Relaxed structures: MoIn2SbO8

In MoIn2SbO8, every Mo atom was replaced by Cr or W. Each began in the structure of MoIn2SbO8, and the atoms and the lattice relaxed within its symmetry.

WIn2SbO8 (Cmmm), relaxed in PBEsol:
{"group": "Cmmm", "cell": {"a": 6.712, "b": 6.924, "c": 6.42}, "sites": [["In", "4k", 0, 0, 0.2476], ["O", "4g", 0.2142, 0, 0], ["O", "4h", 0.2017, 0, 0.5], ["O", "8n", 0, 0.3185, 0.2335], ["Sb", "2c", 0, 0.5, 0.5], ["W", "2b", 0, 0.5, 0]]}

WIn2SbO8 (Cmmm), relaxed in HSE06:
{"group": "Cmmm", "cell": {"a": 6.686, "b": 6.914, "c": 6.375}, "sites": [["In", "4k", 0, 0, 0.2487], ["O", "4g", 0.2152, 0, 0], ["O", "4h", 0.2042, 0, 0.5], ["O", "8n", 0, 0.3197, 0.2384], ["Sb", "2c", 0, 0.5, 0.5], ["W", "2b", 0, 0.5, 0]]}

CrIn2SbO8 (Cmmm), held on the lattice of MoIn2SbO8, spin-polarized, relaxed in r2SCAN:
{"group": "Cmmm", "cell": {"a": 6.656, "b": 6.854, "c": 6.402}, "sites": [["Cr", "2b", 0, 0.5, 0], ["In", "4k", 0, 0, 0.2464], ["O", "4g", 0.23, 0, 0], ["O", "4h", 0.2066, 0, 0.5], ["O", "8n", 0, 0.32, 0.2417], ["Sb", "2c", 0, 0.5, 0.5]]}

CrIn2SbO8 (Cmmm), held on the lattice of MoIn2SbO8, spin-polarized, relaxed in PBEsol:
{"group": "Cmmm", "cell": {"a": 6.671, "b": 6.866, "c": 6.403}, "sites": [["Cr", "2b", 0, 0.5, 0], ["In", "4k", 0, 0, 0.2449], ["O", "4g", 0.2292, 0, 0], ["O", "4h", 0.2051, 0, 0.5], ["O", "8n", 0, 0.321, 0.2387], ["Sb", "2c", 0, 0.5, 0.5]]}

CrIn2SbO8 (Cmmm), held on the lattice of MoIn2SbO8, spin-polarized, relaxed in HSE06:
{"group": "Cmmm", "cell": {"a": 6.639, "b": 6.857, "c": 6.369}, "sites": [["Cr", "2b", 0, 0.5, 0], ["In", "4k", 0, 0, 0.2476], ["O", "4g", 0.2339, 0, 0], ["O", "4h", 0.207, 0, 0.5], ["O", "8n", 0, 0.3204, 0.2422], ["Sb", "2c", 0, 0.5, 0.5]]}
